Crystal record: Ni5Ga2P (Pbam)

The starting structure is that of Rh5Ga2As (Pbam), with Rh replaced by Ni, and As replaced by P.

VASP relaxed the atoms and the lattice in PBE, with PBE PAW potentials (P, Ni_pv, Ga_d), a 520 eV cutoff, Gaussian smearing of 0.1 eV and 5×3×7 k-points along the computed cell's own vectors. The spins are collinear and spin–orbit coupling is left out, so no moment has an orbital part. An atom's moment is the part within a sphere round it, so the atoms' moments needn't add up to the cell's.

Computing times, on virtual CPUs of a shared Intel Xeon server
Method | k-points | Work | Runs | Total CPU time
PBE (VASP) | 5×3×7 | 1 cell of 16 atoms, relaxed | 5 | 1.9 h
A total includes any relaxation, mostly from another method's geometry, and further runs for band edges, spin states, other properties or references, whose cells and meshes can differ.

The PBE formation energy is against the pure elements, each relaxed by the same method, and has no fitted corrections. In a test on known compounds, such values lay typically 0.05 eV per atom from measured enthalpies, and over 0.18 in one case of ten. It doesn't show whether the crystal is stable against other compounds.

The crystal is orthorhombic (Pbam). Its 16-atom cell in POSCAR format:
Ni5Ga2P
1.0
5.053 0 0
0 9.6626 0
0 0 3.8163
P Ni Ga
2 10 4
Direct
0 0.5 0
0.5 0 0
0.3323 0.9063 0.5
0.6677 0.0937 0.5
0.8323 0.5937 0.5
0.1677 0.4063 0.5
0.9009 0.275 0
0.0991 0.725 0
0.4009 0.225 0
0.5991 0.775 0
0.5 0.5 0
0 0 0
0.3709 0.6531 0.5
0.6291 0.3469 0.5
0.1291 0.1531 0.5
0.8709 0.8469 0.5

Spin moments in μB, in the same order of atoms:
PBE: 0.00 0.00 0.00 0.00 0.00 0.00 0.00 0.00 0.00 0.00 0.00 0.00 0.00 0.00 0.00 0.00

Net spin moment of the 16-atom cell: PBE gives 0.00 μB
Formation energy: PBE gives −0.389 eV/atom
Volume: PBE gives 11.65 Å³ per atom

In PBE the state given has no atom with a moment of 0.1 μB or more, and no gap or one of under 0.1 eV. Its spins started with sizes of 1.5 μB on Ni. The crystal was first relaxed from a start with parallel spins, and two other patterns of signs were then tried at that geometry. Both ended with much the same moments as the first. An order that wasn't tried may lie lower. The relaxation kept the symmetry of the atoms and their starting spins. Any distortions of under 0.02 Å were then averaged out.